Relaxed structures: Mo3Mn3IrPt

In Mo3Mn3IrPt, every Pt atom was replaced by Co, Ni, Pd or Au. Each began in the structure of Mo3Mn3IrPt, and the atoms and the lattice relaxed within its symmetry.

Mo3Mn3IrPt (Pm), relaxed in PBE (SIESTA):
{"group": "Pm", "cell": {"a": 5.428, "b": 4.288, "c": 5.448, "beta": 119.42}, "sites": [["Ir", "1b", 0.6706, 0.5, 0.3395], ["Mn", "1a", 0.8372, 0, 0.6902], ["Mn", "1b", 0.1556, 0.5, 0.315], ["Mn", "1b", 0.6882, 0.5, 0.8362], ["Mo", "1a", 0.3264, 0, 0.1703], ["Mo", "1a", 0.8378, 0, 0.1556], ["Mo", "1b", 0.1447, 0.5, 0.8276], ["Pt", "1a", 0.3394, 0, 0.6657]]}

Mo3Mn3IrPd (Pm), relaxed in PBE (SIESTA):
{"group": "Pm", "cell": {"a": 5.438, "b": 4.28, "c": 5.445, "beta": 119.48}, "sites": [["Ir", "1b", 0.6707, 0.5, 0.3398], ["Mn", "1a", 0.8384, 0, 0.6945], ["Mn", "1b", 0.1545, 0.5, 0.3112], ["Mn", "1b", 0.6921, 0.5, 0.8368], ["Mo", "1a", 0.3221, 0, 0.1694], ["Mo", "1a", 0.8375, 0, 0.1557], ["Mo", "1b", 0.1455, 0.5, 0.827], ["Pd", "1a", 0.3392, 0, 0.6657]]}

Mo3Mn3IrAu (Pm), relaxed in PBE (SIESTA):
{"group": "Pm", "cell": {"a": 5.457, "b": 4.294, "c": 5.491, "beta": 119.07}, "sites": [["Au", "1a", 0.3402, 0, 0.6636], ["Ir", "1b", 0.6705, 0.5, 0.3411], ["Mn", "1a", 0.8419, 0, 0.694], ["Mn", "1b", 0.1516, 0.5, 0.3085], ["Mn", "1b", 0.6937, 0.5, 0.8404], ["Mo", "1a", 0.3235, 0, 0.1654], ["Mo", "1a", 0.8413, 0, 0.1546], ["Mo", "1b", 0.1373, 0.5, 0.8324]]}

Mo3Mn3IrCo (Pm), held on the lattice of Mo3Mn3IrPt, spin-polarized, relaxed in LDA (VASP):
{"group": "Pm", "cell": {"a": 5.337, "b": 4.212, "c": 5.355, "beta": 119.26}, "sites": [["Co", "1a", 0.3356, 0, 0.6713], ["Ir", "1b", 0.6802, 0.5, 0.3325], ["Mn", "1a", 0.8396, 0, 0.6891], ["Mn", "1b", 0.1877, 0.5, 0.3673], ["Mn", "1b", 0.6215, 0.5, 0.7831], ["Mo", "1a", 0.345, 0, 0.1915], ["Mo", "1a", 0.8372, 0, 0.1353], ["Mo", "1b", 0.1532, 0.5, 0.8298]]}

Mo3Mn3IrCo (Pm), held on the lattice of Mo3Mn3IrPt, spin-polarized, relaxed in PBE (SIESTA) (doubtful):
{"group": "Pm", "cell": {"a": 5.426, "b": 4.288, "c": 5.448, "beta": 119.4}, "sites": [["Co", "1a", 0.3348, 0, 0.6678], ["Ir", "1b", 0.6725, 0.5, 0.3362], ["Mn", "1a", 0.8413, 0, 0.6624], ["Mn", "1b", 0.1697, 0.5, 0.3604], ["Mn", "1b", 0.6354, 0.5, 0.8142], ["Mo", "1a", 0.3509, 0, 0.1822], ["Mo", "1a", 0.8453, 0, 0.1352], ["Mo", "1b", 0.15, 0.5, 0.8417]]}
